Relaxed structures: MgHgZn2Se4

In MgHgZn2Se4, one Zn atom in 8 was replaced by Cu or Ag. All runs used one cell of 32 atoms, in which the atoms and the lattice relaxed.

MgHgZn2Se4 (I-42m), relaxed in r2SCAN+D4:
{"group": "I-42m", "cell": {"a": 5.798, "c": 11.841}, "sites": [["Hg", "2b", 0, 0, 0.5], ["Mg", "2a", 0, 0, 0], ["Se", "8i", 0.2419, 0.2419, 0.1352], ["Zn", "4d", 0, 0.5, 0.25]]}

Cu substituting for Zn in MgHgZn2Se4 (I-42m), 1 in 8, spin-polarized, relaxed in r2SCAN:
{"group": "I-4", "cell": {"a": 8.178, "c": 23.921}, "sites": [["Cu", "2b", 0, 0, 0.5], ["Hg", "8g", 0.2456, 0.7476, 0.6244], ["Mg", "8g", 0.2487, 0.2491, 0.6247], ["Se", "8g", 0.0065, 0.7497, 0.3077], ["Se", "8g", 0.0073, 0.2502, 0.0574], ["Se", "8g", 0.0079, 0.2458, 0.5562], ["Se", "8g", 0.009, 0.7503, 0.8073], ["Zn", "2a", 0, 0, 0], ["Zn", "2c", 0, 0.5, 0.25], ["Zn", "2d", 0, 0.5, 0.75], ["Zn", "4e", 0, 0, 0.2504], ["Zn", "4f", 0, 0.5, 0.5005]]}

Cu substituting for Zn in MgHgZn2Se4 (I-42m), 1 in 8, spin-polarized, relaxed in PBEsol:
{"group": "I-4", "cell": {"a": 8.116, "c": 23.869}, "sites": [["Cu", "2b", 0, 0, 0.5], ["Hg", "8g", 0.2452, 0.7473, 0.6244], ["Mg", "8g", 0.248, 0.2492, 0.6245], ["Se", "8g", 0.0051, 0.7497, 0.3076], ["Se", "8g", 0.0058, 0.2503, 0.0573], ["Se", "8g", 0.0062, 0.2446, 0.5556], ["Se", "8g", 0.0079, 0.7503, 0.8072], ["Zn", "2a", 0, 0, 0], ["Zn", "2c", 0, 0.5, 0.25], ["Zn", "2d", 0, 0.5, 0.75], ["Zn", "4e", 0, 0, 0.2504], ["Zn", "4f", 0, 0.5, 0.5006]]}

Cu substituting for Zn in MgHgZn2Se4 (I-42m), 1 in 8, spin-polarized, relaxed in r2SCAN+D4:
{"group": "I-4", "cell": {"a": 8.141, "c": 23.861}, "sites": [["Cu", "2b", 0, 0, 0.5], ["Hg", "8g", 0.2456, 0.7474, 0.6244], ["Mg", "8g", 0.2486, 0.2491, 0.6247], ["Se", "8g", 0.0066, 0.7497, 0.3077], ["Se", "8g", 0.0075, 0.2503, 0.0574], ["Se", "8g", 0.008, 0.2458, 0.5562], ["Se", "8g", 0.0093, 0.7503, 0.8073], ["Zn", "2a", 0, 0, 0], ["Zn", "2c", 0, 0.5, 0.25], ["Zn", "2d", 0, 0.5, 0.75], ["Zn", "4e", 0, 0, 0.2504], ["Zn", "4f", 0, 0.5, 0.5005]]}

Ag substituting for Zn in MgHgZn2Se4 (I-42m), 1 in 8, relaxed in r2SCAN:
{"group": "I-4", "cell": {"a": 8.223, "c": 24.022}, "sites": [["Ag", "2b", 0, 0, 0.5], ["Hg", "8g", 0.2448, 0.248, 0.874], ["Mg", "8g", 0.2473, 0.7527, 0.8742], ["Se", "8g", 0.0068, 0.7476, 0.3084], ["Se", "8g", 0.0068, 0.2611, 0.5612], ["Se", "8g", 0.0076, 0.2502, 0.0572], ["Se", "8g", 0.0091, 0.7533, 0.8053], ["Zn", "2a", 0, 0, 0], ["Zn", "2c", 0, 0.5, 0.25], ["Zn", "2d", 0, 0.5, 0.75], ["Zn", "4e", 0, 0, 0.2528], ["Zn", "4f", 0, 0.5, 0.5004]]}

Ag substituting for Zn in MgHgZn2Se4 (I-42m), 1 in 8, relaxed in PBEsol:
{"group": "I-4", "cell": {"a": 8.163, "c": 23.948}, "sites": [["Ag", "2b", 0, 0, 0.5], ["Hg", "8g", 0.2442, 0.2481, 0.874], ["Mg", "8g", 0.2475, 0.7522, 0.8745], ["Se", "8g", 0.005, 0.2593, 0.5605], ["Se", "8g", 0.0053, 0.7475, 0.3083], ["Se", "8g", 0.006, 0.2503, 0.057], ["Se", "8g", 0.0082, 0.7532, 0.8052], ["Zn", "2a", 0, 0, 0], ["Zn", "2c", 0, 0.5, 0.25], ["Zn", "2d", 0, 0.5, 0.75], ["Zn", "4e", 0, 0, 0.2529], ["Zn", "4f", 0, 0.5, 0.5005]]}

Ag substituting for Zn in MgHgZn2Se4 (I-42m), 1 in 8, relaxed in r2SCAN+D4:
{"group": "I-4", "cell": {"a": 8.187, "c": 23.958}, "sites": [["Ag", "2b", 0, 0, 0.5], ["Hg", "8g", 0.2445, 0.2477, 0.874], ["Mg", "8g", 0.2473, 0.7526, 0.8742], ["Se", "8g", 0.0068, 0.2611, 0.5612], ["Se", "8g", 0.0069, 0.7475, 0.3084], ["Se", "8g", 0.0079, 0.2502, 0.0571], ["Se", "8g", 0.0094, 0.7533, 0.8052], ["Zn", "2a", 0, 0, 0], ["Zn", "2c", 0, 0.5, 0.25], ["Zn", "2d", 0, 0.5, 0.75], ["Zn", "4e", 0, 0, 0.2529], ["Zn", "4f", 0, 0.5, 0.5003]]}
